Relaxed structures: Ba2ZrTiO6

In Ba2ZrTiO6, every Ti atom was replaced by Sn or Hf. Each began in the structure of Ba2ZrTiO6, and the atoms and the lattice relaxed within its symmetry.

Ba2ZrHfO6 (P4/mmm), held on the lattice of Ba2ZrTiO6, relaxed in PBE (VASP):
{"group": "P4/mmm", "cell": {"a": 4.152, "c": 8.244}, "sites": [["Ba", "2h", 0.5, 0.5, 0.2493], ["Hf", "1a", 0, 0, 0], ["O", "2e", 0, 0.5, 0.5], ["O", "2f", 0, 0.5, 0], ["O", "2g", 0, 0, 0.2485], ["Zr", "1b", 0, 0, 0.5]]}
